Orthorhombic SnAl2GeP4 from first principles

SnAl2GeP4 was derived from SnIn2GeP4 (Fmm2) by replacing In by Al, then rearranging the Ge and Sn atoms into a pattern of space group Amm2.

Method
The geometry is from r2SCAN (VASP, 500 eV cutoff) under symmetry constraints. Single-point runs followed with the hybrid HSE06 (VASP). Values from PBEsol (VASP) follow a separate relaxation.

Computing times, on virtual CPUs of a shared Intel Xeon server
Method | k-points | One run
r2SCAN (VASP) | 5×5×4 | not given
r2SCAN (GPAW) | 5×5×4 | 14 min on 8 CPUs
PBEsol (VASP) | 5×5×4 | not given
OFR2 (VASP) | 5×5×4 | not given
HSE06 (VASP) | 6×6×4 | not given
One run is the wall time to compute the 16-atom cell from scratch, at fixed geometry with those k-points, plus any analysis of its bands, orbitals and charges, which differs between methods. HSE06 (VASP) takes its exact exchange from every second k-point along each axis.

A machine-learned potential finds that this structure, once disturbed, distorts and gains at least 33 meV per atom. The formation energy's elemental references include orthorhombic P. HSE06 tends to make a metal's bands too wide and its moments too large, so a GGA is often nearer to measurement. The density of states is a broadened average over interpolated bands, and can be 20% or more from the value at the Fermi level itself.

Structure
The crystal is orthorhombic (Amm2). Its primitive cell in POSCAR format:
SnAl2GeP4
1.0
-3.4655 2.9183 4.8303
-3.4655 2.9183 -4.8303
-5.0012 -5.9391 0
P Ge Sn Al
8 2 2 4
Direct
0.3838 0.0811 0.5
0.8935 0.646 0
0.9189 0.6162 0.5
0.354 0.1065 0
0.8742 0.1258 0.7368
0.4184 0.5816 0.2646
0.8742 0.1258 0.2632
0.4184 0.5816 0.7354
0.2611 0.7389 0.5
0.7145 0.2855 0.5
0.7094 0.2906 0
0.263 0.737 0
0.7669 0.7694 0.2616
0.2306 0.2331 0.7384
0.2306 0.2331 0.2616
0.7669 0.7694 0.7384

Stability
At 0 K, the machine-learned potential PET-MAD-S 1.6 finds no imaginary vibration in a supercell of 64 atoms. In r2SCAN another ordering, of space group Fmm2, lies 9 meV/atom lower.

Properties
Property | r2SCAN | HSE06 | PBEsol
Formation energy (eV/atom) | −0.213 | n/a | −0.169
Volume per atom (Å³) | 21.24 | n/a | 20.63
Density of states within 0.4 eV of E_F (states/eV per atom) | 0.22 | 0.14 | 0.22

It has no band gap in r2SCAN. It has none in HSE06 either.